Magnetic moments of La5Fe4AuAl15 (I4mm)

The starting structure is that of La5AuCu4Al15 (I4mm), with Cu replaced by Fe.

Method
VASP relaxed the atoms and the lattice in PBE, with PBE PAW potentials (Al, Fe_pv, La, Au), a 520 eV cutoff, Gaussian smearing of 0.1 eV and 6×6×6 k-points along the computed cell's own vectors. The spins are collinear and spin–orbit coupling is left out, so no moment has an orbital part. An atom's moment is the part within a sphere round it, so the atoms' moments needn't add up to the cell's. In a test, such moments on V to Ni lay typically 0.2 to 0.4 μB from measured ordered moments. In a test, a search of spin orders like the one below ended with antiparallel spins for three in four known antiferromagnets, and with parallel ones for seven in eight ferromagnets.

Computing times, on virtual CPUs of a shared Intel Xeon server
Method | k-points | Work | Runs | Total CPU time
PBE (VASP) | 6×6×6 | 1 cell of 25 atoms, relaxed | 7 | 20 h
A total includes any relaxation, mostly from another method's geometry, and further runs for band edges, spin states, other properties or references, whose cells and meshes can differ.

The PBE formation energy is against the pure elements, each relaxed by the same method, and has no fitted corrections. In a test on known compounds, such values lay typically 0.05 eV per atom from measured enthalpies, and over 0.18 in one case of ten. It doesn't show whether the crystal is stable against other compounds.

Results
Property | Method and value
Net spin moment of the 25-atom cell | PBE gives 0.00 μB
Formation energy | PBE gives −0.357 eV/atom
Volume | PBE gives 20.08 Å³ per atom

In PBE the state given has antiparallel spins that cancel, and no gap or one of under 0.1 eV. Its spins started with sizes of 3 μB on Fe. The crystal was first relaxed from a start with parallel spins, and two other patterns of signs were then tried at that geometry. The lower lay 9 meV per atom of Fe below the first state, so it was relaxed in its turn and is the one given. The first had parallel spins, with a net moment of 7.58 μB for this cell. So small a difference leaves the true order open. The relaxation kept the symmetry of the atoms and their starting spins. Any distortions of under 0.02 Å were then averaged out.

Structure
The crystal is tetragonal (I4mm). Its 25-atom cell in extended XYZ format, in Å:
25
Lattice="0 -4.2592 0 -4.2592 0 0 2.1296 -2.1296 -27.6659" pbc="T T T"
Al 0 -2.13 -24.911
Al -2.13 -4.259 -19.416
Al 0 -2.13 -13.915
Al -2.13 -4.259 -8.412
Al 0 -2.13 -2.736
Al -2.13 -4.259 -24.911
Al 0 -2.13 -19.416
Al -2.13 -4.259 -13.915
Al 0 -2.13 -8.412
Al -2.13 -4.259 -2.736
Al -2.13 -2.13 -23.164
Al 0 -4.259 -17.672
Al -2.13 -2.13 -12.167
Al 0 -4.259 -6.722
Al -2.13 -2.13 -1.039
Fe 0 -4.259 -26.234
Fe -2.13 -2.13 -20.722
Fe 0 -4.259 -15.232
Fe -2.13 -2.13 -9.723
La -2.13 -2.13 -27.634
La 0 -4.259 -22.134
La -2.13 -2.13 -16.621
La 0 -4.259 -11.131
La -2.13 -2.13 -5.716
Au 0 -4.259 -4.194

Spin moments in μB, in the same order of atoms:
PBE: −0.02 0.02 −0.02 0.01 0.00 −0.02 0.02 −0.02 0.01 0.00 0.02 −0.02 0.02 −0.01 −0.01 1.94 −1.90 1.91 −1.90 −0.03 0.01 −0.01 0.00 0.01 0.00